Computed properties of In2Al2B3N7 (Imm2)

This crystal was modelled from Ga2Al2B3N7 (Imm2; itself made from GaN by substitution) by replacing Ga by In.

Method
The geometry is from r2SCAN (VASP, 520 eV cutoff) under symmetry constraints. Single-point runs followed with the hybrid HSE06 (VASP). Values from PBEsol (VASP) follow a separate relaxation.

Computing times, on virtual CPUs of a shared Intel Xeon server
Method | k-points | One run
r2SCAN (VASP) | 8×8×8 | 4.8 min on 2 CPUs
PBEsol (VASP) | 8×8×8 | 4.3 min on 1 CPU
r2SCAN+rVV10 (VASP) | 8×8×8 | 11 min on 2 CPUs
TASK (VASP) | 8×8×8 | 23 min on 2 CPUs
DSH (VASP) | 5×5×5 | 21 min on 16 CPUs
HSE06 (VASP) | 5×5×5 | 17 min on 16 CPUs
One run is the wall time to compute the 14-atom cell from scratch, at fixed geometry with those k-points, plus any analysis of its bands, orbitals and charges, which differs between methods. One run of DSH (VASP) leaves out the run for its permittivity.

Structure
The crystal is orthorhombic (Imm2). Its primitive cell in POSCAR format:
In2Al2B3N7
1.0
0 -2.9221 0
-2.9134 0 0
1.4567 -1.461 -15.6126
B N Al In
3 7 2 2
Direct
0.4291 0.5709 0.1417
0.28 0.72 0.44
0.7252 0.2748 0.5495
0.9565 0.5435 0.087
0.4032 0.0968 0.1935
0.8055 0.6945 0.389
0.2526 0.2474 0.4949
0.6996 0.8004 0.6008
0.1027 0.3973 0.7947
0.5299 0.9701 0.9401
0.9934 0.0066 0.0132
0.5669 0.4331 0.8662
0.8545 0.1455 0.291
0.1509 0.8491 0.6982

Properties
Band gap (eV): r2SCAN gives 1.98, HSE06 gives 2.86, PBEsol gives 1.55
Formation energy (eV/atom): r2SCAN gives −0.625, PBEsol gives −0.588
Volume per atom (Å³): r2SCAN gives 9.49, PBEsol gives 9.44
Mean static permittivity: PBEsol gives 13.9
Bulk modulus (GPa): PBEsol gives 230
Harmonic-mean electron mass (m_e): r2SCAN gives 0.339, PBEsol gives 0.312

In r2SCAN the gap is direct; the valence edge is mainly N p; the conduction edge is mainly N s, N p and In s. The hybrid DSH in the program VASP disagrees on the band gap, giving 3.72 eV.

Stability
At 0 K, PBEsol finds no imaginary vibration at the zone centre.